Relaxed structures: NbSnS2Se2

In NbSnS2Se2, one S atom in 8 was replaced by N or P. All runs used one cell of 24 atoms, in which the atoms and the lattice relaxed.

NbSnS2Se2 (P2/m), relaxed in PBE+D3(BJ) (VASP):
{"group": "P2/m", "cell": {"a": 5.759, "b": 3.583, "c": 6.561, "beta": 90.42}, "sites": [["Nb", "1a", 0, 0, 0], ["S", "2m", 0.2452, 0, 0.6962], ["Se", "2n", 0.2776, 0.5, 0.1609], ["Sn", "1f", 0, 0.5, 0.5]]}

N substituting for S in NbSnS2Se2 (P2/m), 1 in 8, relaxed in PBE+D3(BJ) (VASP):
24
Lattice="-5.7515 0 6.4109 5.9078 0 6.5443 5.8297 7.1053 0.0667" pbc="T T T"
Se 4.17 5.278 1.024
S 1.354 0 1.985
S 1.37 3.552 2.029
Sn -0.097 1.746 3.159
Sn 5.733 5.36 3.226
S -1.378 0 4.517
S 4.425 3.562 4.584
Se 1.666 1.743 5.339
Se 7.496 5.362 5.405
Se 1.714 5.304 5.504
Nb 5.676 0 6.351
Nb 0.194 3.473 6.444
Nb 6.024 3.632 6.51
Nb 0.118 0 6.602
Se 4.248 1.827 7.501
Se -1.5 1.759 7.569
Se 4.33 5.347 7.636
S 1.583 0 8.473
S 1.448 3.553 8.506
Sn 0.077 1.731 9.824
Sn 5.907 5.374 9.891
N -0.68 0 11.007
S 4.503 3.543 11.061
Se 1.793 1.802 11.982

P substituting for S in NbSnS2Se2 (P2/m), 1 in 8, relaxed in PBE+D3(BJ) (VASP):
24
Lattice="-5.7323 0 6.4957 5.8504 0 6.5944 5.7913 7.1416 0.0493" pbc="T T T"
Se 4.256 5.356 0.988
S 1.329 0 2.022
S 1.399 3.621 2.086
Sn -0.128 1.778 3.23
Sn 5.664 5.364 3.279
S -1.394 0 4.584
S 4.432 3.588 4.651
Se 1.659 1.76 5.401
Se 1.754 5.3 5.48
Se 7.45 5.382 5.45
Nb -5.54 0 6.348
Nb 0.166 0 6.597
Nb 0.19 3.523 6.591
Nb 5.982 3.618 6.64
Se 4.315 1.786 7.533
Se -1.516 1.778 7.554
Se 4.275 5.363 7.603
S 1.49 0 8.571
S 1.458 3.52 8.631
Sn -0.051 1.736 9.875
Sn 5.74 5.405 9.924
P -1.486 0 11.215
S 4.491 3.554 11.196
Se 1.813 1.842 12.025
